Crystal record: In3Al3P3Sb2As (Amm2)

This crystal was derived from InAlPAs (Pmm2; itself made from InP by substitution) by replacing 66.7% of the As by Sb in an ordered pattern, then rearranging the Sb and As atoms into a pattern of space group Amm2.

Method
Structure relaxed by r2SCAN in our DFT code. Relaxed separately: PBE (our DFT code) and the machine-learned potential PET-MAD-S 1.6.

Computing times, on virtual CPUs of a shared Intel Xeon (Granite Rapids) server
Method | k-points | One run
r2SCAN (our DFT code) | 4×4×2 | 2.2 min on 4 CPUs
r2SCAN (VASP) | 4×4×2 | not given
PBE (our DFT code) | 4×4×2 | 2.6 min on 2 CPUs
SCAN (VASP) | 4×4×2 | not given
PET-MAD-S 1.6 | n/a | under 1 s on 1 CPU
One run is the wall time to compute the 24-atom cell from scratch, at fixed geometry with those k-points, plus any analysis of its bands, orbitals and charges, which differs between methods.

The density of states is a broadened average over interpolated bands, and can be 20% or more from the value at the Fermi level itself. The formation energy's elemental references include orthorhombic P.

Structure
The crystal is orthorhombic, Amm2 (No. 38), with a = 12.828 Å, b = 8.346 Å, c = 11.662 Å. Its sites are Al 4d (0, 0.249, 0.2465), 4c (0.1369, 0, 0.9908), 4c (0.1459, 0, 0.4967); P 2a (0, 0, 0.1307), 2a (0, 0, 0.6301), 8f (0.1402, 1/4, 0.3826); Sb 4c (0.3063, 0, 0.1154), 4e (1/2, 0.251, 0.3632); As 4c (0.3091, 0, 0.6124); In 8f (0.3040, 0.262, 0.2572), 2b (1/2, 0, 0.0138), 2b (1/2, 0, 0.5161).

Properties
Property | r2SCAN | PBE | PET-MAD-S 1.6
Band gap (eV) | 0.21 | 0.00 | n/a
Formation energy (eV/atom) | −0.400 | −0.280 | −0.397
Volume per atom (Å³) | 26.01 | 26.66 | 25.93
Bulk modulus (GPa) | n/a | n/a | 59
Density of states within 0.4 eV of E_F (states/eV per atom) | n/a | 0.04 | n/a

The r2SCAN gap is so narrow that the bands may be crossed or inverted.

Stability
At 0 K, PET-MAD-S 1.6 finds no imaginary vibration at the zone centre. In r2SCAN another ordering, of space group Aem2, lies 6 meV/atom lower.